Relaxed structures: SrO2

The amount of Mg in SrO2 was varied, by putting it in place of one Sr atom in cells of 48, 24 and 12 atoms. In each cell the atoms and the lattice relaxed.

SrO2 (Cmcm), relaxed in mBEEF (VASP):
{"group": "Cmcm", "cell": {"a": 5.107, "b": 8.457, "c": 4.945}, "sites": [["O", "8g", 0.1487, 0.1328, 0.75], ["Sr", "4c", 0, 0.157, 0.25]]}

Mg substituting for Sr in SrO2 (Cmcm), 25% Mg, relaxed in HSE06 (our DFT code):
12
Lattice="0 0.2314 -4.1814 4.1107 -5.0008 2.309 -4.1107 -4.7694 -1.8724" pbc="T T T"
Sr -1.16 -3.437 -3.967
O -0.703 -1.004 -3.378
O -1.385 -5.772 -3.18
O 0.747 -7.796 -2.42
Sr 2.951 -3.563 -1.968
Mg -2.881 -6 -1.813
O -2.747 -3.717 -1.708
O 0.747 -4.204 -1.205
O -0.703 -1.227 -0.684
O -1.385 -6.228 -0.445
O 1.364 -3.514 -0.045
Sr 1.193 -6.116 0.278

Mg substituting for Sr in SrO2 (Cmcm), 25% Mg, relaxed in PBEsol (our DFT code):
12
Lattice="0 0.3224 -4.0193 4.1225 -5.0019 2.3283 -4.1225 -4.6795 -1.691" pbc="T T T"
Sr -1.129 -3.303 -3.681
O -0.715 -0.862 -3.181
O -1.358 -5.627 -2.885
O 0.732 -7.615 -2.035
Sr 2.994 -3.494 -1.86
Mg -2.909 -5.899 -1.606
O -2.759 -3.665 -1.496
O 0.732 -4.184 -1.177
O -0.715 -1.256 -0.669
O -1.358 -6.172 -0.327
O 1.363 -3.454 -0.025
Sr 1.149 -6.061 0.404

Mg substituting for Sr in SrO2 (Cmcm), 25% Mg, relaxed in r2SCAN (our DFT code):
12
Lattice="0 0.3302 -4.0295 4.1385 -5.0312 2.3415 -4.1385 -4.701 -1.688" pbc="T T T"
Sr -1.126 -3.321 -3.662
O -0.702 -0.86 -3.185
O -1.38 -5.667 -2.88
O 0.734 -7.649 -2.006
Sr 3.012 -3.502 -1.881
Mg -2.924 -5.927 -1.601
O -2.77 -3.679 -1.48
O 0.734 -4.205 -1.196
O -0.702 -1.263 -0.671
O -1.38 -6.188 -0.322
O 1.369 -3.474 -0.034
Sr 1.148 -6.092 0.414

Mg substituting for Sr in SrO2 (Cmcm), 25% Mg, relaxed in LDA (Quantum ESPRESSO):
12
Lattice="0 0.3806 -3.8713 4.0822 -4.9671 2.318 -4.0822 -4.5865 -1.5533" pbc="T T T"
Sr -1.087 -3.201 -3.41
O -0.716 -0.759 -3.02
O -1.334 -5.512 -2.659
O 0.712 -7.454 -1.758
Sr 2.995 -3.413 -1.812
Mg -2.896 -5.79 -1.452
O -2.73 -3.617 -1.329
O 0.712 -4.127 -1.147
O -0.716 -1.269 -0.65
O -1.334 -6.069 -0.246
O 1.352 -3.377 -0.023
Sr 1.11 -5.981 0.483

Mg substituting for Sr in SrO2 (Cmcm), 25% Mg, relaxed in mBEEF (VASP):
12
Lattice="0 0.2435 -4.1995 4.1442 -5.061 2.33 -4.1442 -4.8175 -1.8695" pbc="T T T"
Sr -1.164 -3.466 -3.975
O -0.686 -1.012 -3.368
O -1.413 -5.813 -3.162
O 0.744 -7.85 -2.38
Sr 2.981 -3.597 -1.968
Mg -2.914 -6.062 -1.807
O -2.766 -3.765 -1.704
O 0.744 -4.274 -1.233
O -0.686 -1.233 -0.705
O -1.413 -6.312 -0.451
O 1.378 -3.542 -0.04
Sr 1.203 -6.184 0.293
